Relaxed structures: TiTaNbCo9

Biaxial strain was applied to TiTaNbCo9 in the (001) plane. Positive strain is tensile. The atoms and the rest of the lattice relaxed, so that the only stress is the imposed one.

TiTaNbCo9 (P4mm), +0.8% biaxial strain in the (001) plane, relaxed in PBEsol (VASP):
{"group": "P4mm", "cell": {"a": 3.596, "c": 10.592}, "sites": [["Co", "1b", 0.5, 0.5, 0.0011], ["Co", "1b", 0.5, 0.5, 0.3335], ["Co", "1b", 0.5, 0.5, 0.6655], ["Co", "2c", 0, 0.5, 0.1706], ["Co", "2c", 0, 0.5, 0.4964], ["Co", "2c", 0, 0.5, 0.8331], ["Nb", "1a", 0, 0, 0.6636], ["Ta", "1a", 0, 0, 0.0029], ["Ti", "1a", 0, 0, 0.3332]]}

TiTaNbCo9 (P4mm), +1.6% biaxial strain in the (001) plane, relaxed in PBEsol (VASP):
{"group": "P4mm", "cell": {"a": 3.625, "c": 10.507}, "sites": [["Co", "1b", 0.5, 0.5, 0.0012], ["Co", "1b", 0.5, 0.5, 0.3335], ["Co", "1b", 0.5, 0.5, 0.6655], ["Co", "2c", 0, 0.5, 0.1707], ["Co", "2c", 0, 0.5, 0.4963], ["Co", "2c", 0, 0.5, 0.8331], ["Nb", "1a", 0, 0, 0.6635], ["Ta", "1a", 0, 0, 0.003], ["Ti", "1a", 0, 0, 0.3332]]}

TiTaNbCo9 (P4mm), +2.4% biaxial strain in the (001) plane, relaxed in PBEsol (VASP):
{"group": "P4mm", "cell": {"a": 3.653, "c": 10.422}, "sites": [["Co", "1b", 0.5, 0.5, 0.0012], ["Co", "1b", 0.5, 0.5, 0.3336], ["Co", "1b", 0.5, 0.5, 0.6654], ["Co", "2c", 0, 0.5, 0.1708], ["Co", "2c", 0, 0.5, 0.4962], ["Co", "2c", 0, 0.5, 0.8331], ["Nb", "1a", 0, 0, 0.6635], ["Ta", "1a", 0, 0, 0.003], ["Ti", "1a", 0, 0, 0.3332]]}

TiTaNbCo9 (P4mm), +2.4% biaxial strain in the (001) plane, other dimensions held, relaxed in PBEsol (VASP):
{"group": "P4mm", "cell": {"a": 3.653, "c": 10.677}, "sites": [["Co", "1b", 0.5, 0.5, 0.001], ["Co", "1b", 0.5, 0.5, 0.3335], ["Co", "1b", 0.5, 0.5, 0.6657], ["Co", "2c", 0, 0.5, 0.17], ["Co", "2c", 0, 0.5, 0.4968], ["Co", "2c", 0, 0.5, 0.8332], ["Nb", "1a", 0, 0, 0.6637], ["Ta", "1a", 0, 0, 0.0029], ["Ti", "1a", 0, 0, 0.3331]]}
